Relaxed structures: Cs2PtCl6

In Cs2PtCl6, every Cl atom was replaced by Br or I. Each began in the structure of Cs2PtCl6, and the atoms and the lattice relaxed within its symmetry.

Cs2PtBr6 (Fm-3m), held on the lattice of Cs2PtCl6, relaxed in PBEsol:
{"group": "Fm-3m", "cell": {"a": 10.207}, "sites": [["Br", "24e", 0, 0, 0.2419], ["Cs", "8c", 0.25, 0.25, 0.25], ["Pt", "4a", 0, 0, 0]]}
